Relaxed structures: RbWCl6

Films of RbWCl6 with (11-20) faces were cut to different thicknesses. Each has the bulk's composition, and bare surfaces. Indices refer to the conventional cell of the ordered crystal (R-3m). The in-plane lattice was held at the bulk's, and all atoms relaxed.

The (11-20) surface of RbWCl6 (R-3m), 4.7 Å film, relaxed in r2SCAN:
8
Lattice="6.217 0.0088 0 -2.2587 7.6306 0 0 0 16.276" pbc="T T F"
Cl 4.527 0.841 6.497
Cl -0.569 6.798 6.497
W 3.109 0.004 8.138
Cl 1.925 2.038 8.138
Rb -1.129 3.815 8.138
Cl 2.033 5.602 8.138
Cl 4.527 0.841 9.779
Cl -0.569 6.798 9.779

The (11-20) surface of RbWCl6 (R-3m), 4.7 Å film, relaxed in PBEsol:
8
Lattice="6.1642 0 0 -2.2502 7.5539 0 0 0 16.276" pbc="T T F"
Cl 4.501 0.83 6.505
Cl -0.587 6.724 6.505
W 3.082 0 8.138
Cl 1.913 2.027 8.138
Rb -1.125 3.777 8.138
Cl 2.001 5.527 8.138
Cl 4.501 0.83 9.771
Cl -0.587 6.724 9.771

The (11-20) surface of RbWCl6 (R-3m), 9.5 Å film, relaxed in r2SCAN:
16
Lattice="6.217 0.0088 0 -2.2587 7.6306 0 0 0 21.0157" pbc="T T F"
Cl 4.554 0.835 6.433
Cl -0.596 6.804 6.433
W 3.109 0.004 8.033
Cl 1.974 2.05 8.045
Cl 1.984 5.589 8.045
Rb -1.129 3.815 8.325
Cl 4.541 0.784 9.718
Cl -0.582 6.855 9.718
Cl 0.547 3.04 11.297
Cl 3.411 4.6 11.297
Rb 0 0 12.691
Cl 3.113 1.774 12.971
W 1.979 3.82 12.982
Cl 0.845 5.865 12.971
Cl 0.534 2.989 14.583
Cl 3.425 4.651 14.583

The (11-20) surface of RbWCl6 (R-3m), 9.5 Å film, relaxed in PBEsol:
16
Lattice="6.1642 0 0 -2.2502 7.5539 0 0 0 21.0157" pbc="T T F"
Cl 4.526 0.824 6.461
Cl -0.612 6.729 6.461
W 3.082 0 8.056
Cl 1.961 2.041 8.067
Cl 1.953 5.513 8.067
Rb -1.125 3.777 8.338
Cl 4.513 0.771 9.731
Cl -0.599 6.783 9.731
Cl 0.526 3.006 11.285
Cl 3.388 4.548 11.285
Rb 0 0 12.678
Cl 3.078 1.736 12.948
Cl 0.836 5.817 12.948
W 1.957 3.777 12.96
Cl 0.513 2.952 14.555
Cl 3.401 4.601 14.555

The (11-20) surface of RbWCl6 (R-3m), 14.2 Å film, relaxed in r2SCAN:
24
Lattice="6.217 0.0088 0 -2.2587 7.6306 0 0 0 25.7554" pbc="T T F"
Cl 4.557 0.826 6.419
Cl -0.599 6.813 6.419
W 3.109 0.004 8.026
Cl 1.99 2.059 8.024
Cl 1.969 5.58 8.024
Rb -1.129 3.815 8.279
Cl 4.548 0.766 9.703
Cl -0.59 6.873 9.703
Cl 0.526 3.032 11.231
Cl 3.432 4.608 11.231
Rb 0 0 12.878
Cl 3.077 1.767 12.878
W 1.979 3.82 12.878
Cl 0.881 5.872 12.878
Cl 0.526 3.032 14.524
Cl 3.432 4.608 14.524
Cl 4.548 0.766 16.053
Cl -0.59 6.873 16.053
Rb -1.129 3.815 17.477
W 3.109 0.004 17.729
Cl 1.99 2.059 17.731
Cl 1.969 5.58 17.731
Cl 4.557 0.826 19.336
Cl -0.599 6.813 19.336

The (11-20) surface of RbWCl6 (R-3m), 14.2 Å film, relaxed in PBEsol:
24
Lattice="6.1642 0 0 -2.2502 7.5539 0 0 0 25.7554" pbc="T T F"
Cl 4.53 0.814 6.458
Cl -0.616 6.74 6.458
W 3.082 0 8.059
Cl 1.978 2.05 8.058
Cl 1.936 5.504 8.058
Rb -1.125 3.777 8.311
Cl 4.52 0.752 9.726
Cl -0.606 6.802 9.726
Cl 0.513 2.987 11.238
Cl 3.401 4.567 11.238
Rb 0 0 12.878
Cl 3.058 1.736 12.878
W 1.957 3.777 12.878
Cl 0.857 5.818 12.878
Cl 0.513 2.987 14.518
Cl 3.401 4.567 14.518
Cl 4.52 0.752 16.029
Cl -0.606 6.802 16.029
Rb -1.125 3.777 17.445
W 3.082 0 17.697
Cl 1.978 2.05 17.698
Cl 1.936 5.504 17.698
Cl 4.53 0.814 19.297
Cl -0.616 6.74 19.297
